Relaxed structures: TiMo2

Films of TiMo2 with (010) faces were cut to different thicknesses. Each has the bulk's composition, and bare surfaces. Indices refer to the conventional cell of the ordered crystal (P21/m). On the cubic axes of the simpler crystal in which Ti and Mo aren't told apart, (010) is of the type {110}. The in-plane lattice was held at the bulk's, and all atoms relaxed.

The (010) surface of TiMo2 (P21/m), 4.4 Å film, relaxed in PBEsol (Quantum ESPRESSO):
6
Lattice="7.6139 -0.0007 0 -0.0228 2.748 0 0 0 15.2084" pbc="T T F"
Mo 0.596 0.916 6.601
Ti 3.142 1.919 6.552
Mo 5.708 2.707 6.656
Mo 1.883 0.041 8.552
Mo 6.995 1.831 8.607
Ti 4.449 0.828 8.657

The (010) surface of TiMo2 (P21/m), 6.6 Å film, relaxed in PBEsol (Quantum ESPRESSO):
9
Lattice="7.6139 -0.0007 0 -0.0228 2.748 0 0 0 17.4168" pbc="T T F"
Ti 3.148 1.915 6.51
Mo 0.613 0.88 6.586
Mo 5.738 2.728 6.583
Mo 1.886 0.013 8.708
Ti 4.442 0.862 8.708
Mo 6.957 1.833 8.708
Mo 0.613 0.88 10.831
Mo 5.738 2.728 10.834
Ti 3.148 1.915 10.907

The (010) surface of TiMo2 (P21/m), 8.8 Å film, relaxed in PBEsol (Quantum ESPRESSO):
12
Lattice="7.6139 -0.0007 0 -0.0228 2.748 0 0 0 19.6252" pbc="T T F"
Ti 3.115 1.904 6.518
Mo 0.597 0.876 6.58
Mo 5.75 2.724 6.629
Mo 1.872 0.016 8.68
Ti 4.422 0.861 8.692
Mo 6.954 1.848 8.717
Mo 0.637 0.899 10.908
Ti 3.169 1.886 10.934
Mo 5.719 2.732 10.946
Mo 1.841 0.023 12.996
Mo 6.995 1.871 13.045
Ti 4.476 0.843 13.107

The (010) surface of TiMo2 (P21/m), 11.0 Å film, relaxed in PBEsol (Quantum ESPRESSO):
15
Lattice="7.6139 -0.0007 0 -0.0228 2.748 0 0 0 21.8337" pbc="T T F"
Ti 3.13 1.91 6.51
Mo 0.613 0.881 6.588
Mo 5.752 2.729 6.619
Mo 1.876 0.02 8.695
Ti 4.429 0.854 8.681
Mo 6.964 1.852 8.71
Mo 0.636 0.881 10.917
Ti 3.167 1.896 10.917
Mo 5.727 2.73 10.917
Mo 1.876 0.02 13.139
Mo 6.964 1.852 13.123
Ti 4.429 0.854 13.152
Mo 0.613 0.881 15.246
Mo 5.752 2.729 15.215
Ti 3.13 1.91 15.323
